Relaxed structures: HfMo

Films of HfMo with (010) faces were cut to different thicknesses. Each has the bulk's composition, and bare surfaces. Indices refer to the conventional cell of the ordered crystal (Cmmm). On the cubic axes of the simpler crystal in which Hf and Mo aren't told apart, (010) is of the type {110}. The in-plane lattice was held at the bulk's, and all atoms relaxed.

The (010) surface of HfMo (Cmmm), 7.4 Å film, relaxed in PBE (Quantum ESPRESSO):
6
Lattice="3.3564 0 0 0 4.4616 0 0 0 17.9122" pbc="T T F"
Hf 1.678 0 6.371
Mo 0 2.231 6.845
Hf 0 0 8.956
Mo 1.678 2.231 8.956
Mo 0 2.231 11.068
Hf 1.678 0 11.541

The (010) surface of HfMo (Cmmm), 9.8 Å film, relaxed in PBE (Quantum ESPRESSO):
8
Lattice="3.3564 0 0 0 4.4616 0 0 0 20.3683" pbc="T T F"
Hf 1.678 0 6.342
Mo 0 2.231 6.938
Hf 0 0 8.904
Mo 1.678 2.231 9.051
Mo 0 2.231 11.317
Hf 1.678 0 11.464
Mo 1.678 2.231 13.43
Hf 0 0 14.026

The (010) surface of HfMo (Cmmm), 12.3 Å film, relaxed in PBE (Quantum ESPRESSO):
10
Lattice="3.3564 0 0 0 4.4616 0 0 0 22.8244" pbc="T T F"
Hf 1.678 0 6.309
Mo 0 2.231 6.959
Hf 0 0 8.88
Mo 1.678 2.231 9.076
Hf 1.678 0 11.412
Mo 0 2.231 11.412
Mo 1.678 2.231 13.749
Hf 0 0 13.944
Mo 0 2.231 15.866
Hf 1.678 0 16.515

The (010) surface of HfMo (Cmmm), 14.7 Å film, relaxed in PBE (Quantum ESPRESSO):
12
Lattice="3.3564 0 0 0 4.4616 0 0 0 25.2805" pbc="T T F"
Hf 1.678 0 6.303
Mo 0 2.231 6.964
Hf 0 0 8.878
Mo 1.678 2.231 9.077
Hf 1.678 0 11.404
Mo 0 2.231 11.44
Mo 1.678 2.231 13.841
Hf 0 0 13.877
Mo 0 2.231 16.203
Hf 1.678 0 16.402
Mo 1.678 2.231 18.317
Hf 0 0 18.978
